Relaxed structures: CrFe2AlC

In CrFe2AlC, one Fe atom in 12 was replaced by Mn, Co or Os. All runs used one cell of 30 atoms, in which the atoms and the lattice relaxed.

CrFe2AlC (P4/mmm), spin-polarized, relaxed in r2SCAN:
{"group": "P4/mmm", "cell": {"a": 3.781, "c": 3.913}, "sites": [["Al", "1c", 0.5, 0.5, 0], ["C", "1b", 0, 0, 0.5], ["Cr", "1a", 0, 0, 0], ["Fe", "2e", 0, 0.5, 0.5]]}

CrFe2AlC (P4/mmm), spin-polarized, relaxed in PBEsol:
{"group": "P4/mmm", "cell": {"a": 3.712, "c": 3.812}, "sites": [["Al", "1c", 0.5, 0.5, 0], ["C", "1b", 0, 0, 0.5], ["Cr", "1a", 0, 0, 0], ["Fe", "2e", 0, 0.5, 0.5]]}

Mn substituting for Fe in CrFe2AlC (P4/mmm), 1 in 12, spin-polarized, relaxed in r2SCAN:
{"group": "C2/m", "cell": {"a": 10.886, "b": 7.66, "c": 8.729, "beta": 110.93}, "sites": [["Al", "4i", 0.0834, 0.5, 0.8339], ["Al", "4i", 0.0842, 0, 0.834], ["Al", "4i", 0.25, 0, 0.5014], ["C", "4h", 0, 0.2457, 0.5], ["C", "8j", 0.1662, 0.2495, 0.1669], ["Cr", "4e", 0.25, 0.25, 0], ["Cr", "8j", 0.0827, 0.245, 0.3333], ["Fe", "2c", 0, 0, 0.5], ["Fe", "4g", 0, 0.2469, 0], ["Fe", "4i", 0.1651, 0.5, 0.1665], ["Fe", "4i", 0.17, 0, 0.1691], ["Fe", "8j", 0.1673, 0.2442, 0.6673], ["Mn", "2d", 0, 0.5, 0.5]]}

Mn substituting for Fe in CrFe2AlC (P4/mmm), 1 in 12, spin-polarized, relaxed in PBEsol:
{"group": "C2/m", "cell": {"a": 10.649, "b": 7.434, "c": 8.487, "beta": 109.83}, "sites": [["Al", "4i", 0.0833, 0.5, 0.8334], ["Al", "4i", 0.0838, 0, 0.8341], ["Al", "4i", 0.2494, 0.5, 0.4995], ["C", "4h", 0, 0.2494, 0.5], ["C", "8j", 0.1668, 0.2501, 0.1665], ["Cr", "4e", 0.25, 0.25, 0], ["Cr", "8j", 0.0834, 0.2484, 0.3332], ["Fe", "2c", 0, 0, 0.5], ["Fe", "4g", 0, 0.2493, 0], ["Fe", "4i", 0.1655, 0.5, 0.1652], ["Fe", "4i", 0.1668, 0, 0.1662], ["Fe", "8j", 0.1669, 0.2489, 0.667], ["Mn", "2d", 0, 0.5, 0.5]]}

Mn substituting for Fe in CrFe2AlC (P4/mmm), 1 in 12, spin-polarized, relaxed in HSE06:
{"group": "C2/m", "cell": {"a": 11.028, "b": 7.817, "c": 8.871, "beta": 110.49}, "sites": [["Al", "4i", 0.0844, 0, 0.8336], ["Al", "4i", 0.0871, 0.5, 0.8335], ["Al", "4i", 0.2485, 0, 0.499], ["C", "4h", 0, 0.2433, 0.5], ["C", "8j", 0.1653, 0.2434, 0.167], ["Cr", "4e", 0.25, 0.25, 0], ["Cr", "8j", 0.0819, 0.2469, 0.333], ["Fe", "2c", 0, 0, 0.5], ["Fe", "4g", 0, 0.2509, 0], ["Fe", "4i", 0.1611, 0.5, 0.168], ["Fe", "4i", 0.1666, 0, 0.1696], ["Fe", "8j", 0.1681, 0.2444, 0.6677], ["Mn", "2d", 0, 0.5, 0.5]]}

Co substituting for Fe in CrFe2AlC (P4/mmm), 1 in 12, spin-polarized, relaxed in r2SCAN:
{"group": "C2/m", "cell": {"a": 10.829, "b": 7.579, "c": 8.62, "beta": 109.82}, "sites": [["Al", "4i", 0.0833, 0.5, 0.829], ["Al", "4i", 0.0834, 0, 0.8307], ["Al", "4i", 0.2488, 0.5, 0.5005], ["C", "4h", 0, 0.2514, 0.5], ["C", "8j", 0.1651, 0.2501, 0.1681], ["Co", "2d", 0, 0.5, 0.5], ["Cr", "4e", 0.25, 0.25, 0], ["Cr", "8j", 0.0826, 0.2502, 0.3357], ["Fe", "2c", 0, 0, 0.5], ["Fe", "4g", 0, 0.2494, 0], ["Fe", "4i", 0.1643, 0.5, 0.1674], ["Fe", "4i", 0.1664, 0, 0.1675], ["Fe", "8j", 0.1683, 0.2491, 0.6672]]}

Co substituting for Fe in CrFe2AlC (P4/mmm), 1 in 12, spin-polarized, relaxed in PBEsol:
{"group": "C2/m", "cell": {"a": 10.64, "b": 7.426, "c": 8.476, "beta": 109.76}, "sites": [["Al", "4i", 0.0833, 0.5, 0.8332], ["Al", "4i", 0.0835, 0, 0.8333], ["Al", "4i", 0.2499, 0.5, 0.4998], ["C", "4h", 0, 0.25, 0.5], ["C", "8j", 0.1667, 0.25, 0.1667], ["Co", "2d", 0, 0.5, 0.5], ["Cr", "4e", 0.25, 0.25, 0], ["Cr", "8j", 0.0831, 0.2499, 0.3331], ["Fe", "2c", 0, 0, 0.5], ["Fe", "4g", 0, 0.2502, 0], ["Fe", "4i", 0.1659, 0.5, 0.167], ["Fe", "4i", 0.1673, 0, 0.1675], ["Fe", "8j", 0.1664, 0.2491, 0.6663]]}

Os substituting for Fe in CrFe2AlC (P4/mmm), 1 in 12, spin-polarized, relaxed in r2SCAN:
{"group": "C2/m", "cell": {"a": 10.901, "b": 7.684, "c": 8.72, "beta": 110.71}, "sites": [["Al", "4i", 0.0832, 0.5, 0.8287], ["Al", "4i", 0.0854, 0, 0.836], ["Al", "4i", 0.245, 0.5, 0.4989], ["C", "4h", 0, 0.2391, 0.5], ["C", "8j", 0.1657, 0.2486, 0.1659], ["Cr", "4e", 0.25, 0.25, 0], ["Cr", "8j", 0.0823, 0.2406, 0.3315], ["Fe", "2c", 0, 0, 0.5], ["Fe", "4g", 0, 0.2544, 0], ["Fe", "4i", 0.1664, 0, 0.1647], ["Fe", "4i", 0.1668, 0.5, 0.1689], ["Fe", "8j", 0.1694, 0.2452, 0.6682], ["Os", "2d", 0, 0.5, 0.5]]}

Os substituting for Fe in CrFe2AlC (P4/mmm), 1 in 12, spin-polarized, relaxed in PBEsol:
{"group": "C2/m", "cell": {"a": 10.656, "b": 7.535, "c": 8.491, "beta": 109.82}, "sites": [["Al", "4i", 0.0828, 0.5, 0.8354], ["Al", "4i", 0.0845, 0, 0.8355], ["Al", "4i", 0.2496, 0.5, 0.4979], ["C", "4h", 0, 0.239, 0.5], ["C", "8j", 0.1665, 0.2501, 0.166], ["Cr", "4e", 0.25, 0.25, 0], ["Cr", "8j", 0.0834, 0.2449, 0.3319], ["Fe", "2c", 0, 0, 0.5], ["Fe", "4g", 0, 0.2484, 0], ["Fe", "4i", 0.1646, 0.5, 0.1649], ["Fe", "4i", 0.1686, 0, 0.1664], ["Fe", "8j", 0.168, 0.2452, 0.6678], ["Os", "2d", 0, 0.5, 0.5]]}
